Computed properties of C3H9ClPb (P21/m)

This crystal was derived from C3H9ClSi (P21/m) by replacing Si by Pb. Relaxed with rVV10 (VASP) in place of rVV10 (our DFT code), this cell has proportions that differ by 7%, so its geometry is uncertain.

How was it computed?
We optimised the atoms and lattice with plane-wave HSE06+D3 in VASP, keeping the symmetry. For comparison we relaxed it with r2SCAN+D3(BJ) (our DFT code).

Computing times, on virtual CPUs of a shared AMD EPYC server
Method | k-points | One run
HSE06+D3 (VASP) | 3×3×3 | not given
r2SCAN+D3(BJ) (our DFT code) | 3×3×3 | 47 s on 1 CPU
r2SCAN+rVV10+SOC (our DFT code) | 3×3×3 | 32 s on 2 CPUs
r2SCANh (our DFT code) | 2×2×2 | 72 s on 1 CPU
HSE06+BSE (VASP) | 4×3×3 | not given
One run is the wall time to compute the 28-atom cell from scratch, at fixed geometry with those k-points, plus any analysis of its bands, orbitals and charges, which differs between methods. The time of a method with +BSE in its name includes its semilocal bands and screening, but not the run whose gap it borrows.

Spin-orbit coupling is left out of the properties listed below, though the crystal holds Pb. The formation energy's elemental references include diamond-cubic C. HSE06+D3 (VASP): In tests on layered crystals, this functional mostly had a layer's own lattice within 1%, but put the layers 2 to 3% too far apart.

Where are the atoms?
data_C3H9ClPb
_symmetry_space_group_name_H-M 'P21/m'
_symmetry_Int_Tables_number 11
_cell_length_a 6.005
_cell_length_b 8.047
_cell_length_c 6.963
_cell_angle_alpha 90
_cell_angle_beta 90.07
_cell_angle_gamma 90
loop_
_atom_site_label
_atom_site_fract_x
_atom_site_fract_y
_atom_site_fract_z
H1 0.6793 0.0186 0.0473
H2 0.9465 0.0024 0.1589
H3 0.2916 0.0856 0.7259
H4 0.3184 0.638 0.2935
H5 0.0633 0.75 0.3197
C1 0.7686 0.0144 0.183
C2 0.2408 0.75 0.3495
Pb1 0.7184 0.25 0.3366
Cl1 0.2866 0.25 0.3335

What does the calculation predict?
Property | Method and value
Band gap (eV) | HSE06+D3 gives 5.13, r2SCAN+D3(BJ) gives 4.11
Formation energy (eV/atom) | r2SCAN+D3(BJ) gives −0.182
Volume per atom (Å³) | HSE06+D3 gives 12.02, r2SCAN+D3(BJ) gives 11.68
Harmonic-mean electron mass (m_e) | r2SCAN+D3(BJ) gives 0.706

In HSE06+D3 the conduction edge is mainly C s, C p and Pb s. SCAN+rVV10 in the program VASP has no result, as its relaxation didn't settle in 14 steps. The machine-learned potential PET-MAD-S 1.6+D3(BJ) has no result, as it relaxes the crystal to another structure. Excitons were added by the Bethe-Salpeter equation (HSE06+BSE, in VASP), on PBEsol bands moved rigidly to the gap of HSE06+D3. In tests, such excitons' binding energies lay up to 35% above those of published calculations. The ions are held still. In a polar crystal their screening weakens the real binding, at times severalfold if it is well under 1 eV. The equation's k-mesh and limited bands can put its refractive index 5% off, or 10% near the absorption edge. HSE06's gap is often 1 to 3 eV too narrow in a wide-gap crystal, and about 1 eV in a thin film, which puts the excitons too low by as much, and an index up to 15% too high. In HSE06+BSE, the lowest direct exciton's binding energy is 1.09 eV, the lowest bright exciton's energy is 4.09 eV and the mean refractive index at 589 nm is 1.86. The binding energy counts from the smallest direct gap, and that exciton is dark or weak.

What is known of its stability?
At 0 K, rVV10 in our DFT code finds it unstable against strain.